Trigonal Rb2K2MgBi2 from first principles

Rb2K2MgBi2 was derived from Rb2K2CdBi2 (R-3m) by replacing Cd by Mg.

We optimised the atoms and lattice with plane-wave r2SCAN in VASP, keeping the symmetry. We then ran the hybrid HSE06 (VASP) on the result. For comparison we relaxed it with PBEsol (VASP).

Computing times, on virtual CPUs of a shared AMD EPYC server
Method | k-points | One run
r2SCAN (VASP) | 8×8×8 | not given
r2SCAN (GPAW) | 8×8×8 | 27 min on 8 CPUs
PBEsol (VASP) | 8×8×8 | not given
SCAN (VASP) | 8×8×8 | not given
HSE06 (VASP) | 4×4×4 | not given
B3LYP (VASP) | 4×4×4 | not given
One run is the wall time to compute the 7-atom cell from scratch, at fixed geometry with those k-points, plus any analysis of its bands, orbitals and charges, which differs between methods.

Spin-orbit coupling is left out of the properties listed below, though the crystal holds Bi.

The crystal is trigonal (R-3m). Its primitive cell in JSON:
{"lattice_angstrom": [[-6.383, 0.0, 0.0], [-3.1915, 0.0, 5.5279], [0.0, 9.9661, -3.6852]], "species": ["K", "K", "Rb", "Rb", "Mg", "Bi", "Bi"], "fractional": [[0.2095, 0.581, 0.3715], [0.7905, 0.419, 0.6285], [0.3909, 0.2182, 0.8273], [0.6091, 0.7818, 0.1727], [0.0, 0.0, 0.0], [0.0907, 0.8187, 0.728], [0.9093, 0.1813, 0.272]]}

At 0 K, the machine-learned potential MACE-MPA-0 finds no imaginary vibration in a supercell of 28 atoms.

Band gap (eV): r2SCAN gives 0.55, HSE06 gives 0.69, PBEsol gives 0.21
Formation energy (eV/atom): r2SCAN gives −0.479, PBEsol gives −0.333
Volume per atom (Å³): r2SCAN gives 50.24, PBEsol gives 48.67
Harmonic-mean electron mass (m_e): r2SCAN gives 0.182
Harmonic-mean hole mass (m_e): r2SCAN gives 1.38

In r2SCAN the gap is indirect; the valence edge is mainly Bi p; the conduction edge is mainly Bi s and Bi p. The hybrid B3LYP in the program VASP disagrees on the band gap, giving 1.11 eV. GAM in the program VASP disagrees on the formation energy, giving −0.124 eV/atom.